Computed properties of Y2Ta2O9 (C2/m)

Y2Ta2O9 was built from La2Ta2O9 (C2/m) by replacing La by Y.

Method
PBEsol: plane-wave DFT (VASP), gave the structure
MACE-MPA-0: machine-learned potential, relaxed for itself

Computing times, on virtual CPUs of a shared server
Method | k-points | One run
PBEsol (VASP) | 8×5×8 | 98 s on 16 CPUs
MACE-MPA-0 | n/a | under 1 s on 1 CPU
One run is the wall time to compute the 13-atom cell from scratch, at fixed geometry with those k-points, plus any analysis of its bands, orbitals and charges, which differs between methods.

A machine-learned potential finds that this structure, once disturbed, distorts and gains at least 68 meV per atom.

Structure
Monoclinic, C2/m (No. 12), with a = 15.286 Å, b = 3.809 Å, c = 6.522 Å, β = 110.5°
O 4i (0.0799, 0, 0.160), 4i (0.4435, 0, 0.148), 2c (0, 0, 1/2), 4i (0.8184, 0, 0.070), 4i (0.2624, 0, 0.472)
Y 4i (0.6943, 0, 0.173)
Ta 4i (0.0419, 0, 0.809)

Ta has 6 O at 1.89 to 2.15 Å.

Properties
Formation energy (eV/atom): PBEsol gives −2.900, MACE-MPA-0 gives −2.983
Volume per atom (Å³): PBEsol gives 13.68, MACE-MPA-0 gives 14.10

It has no band gap in PBEsol.

Stability
At 0 K, MACE-MPA-0 finds it unstable, with imaginary vibration at the zone centre (down to 433i cm⁻¹).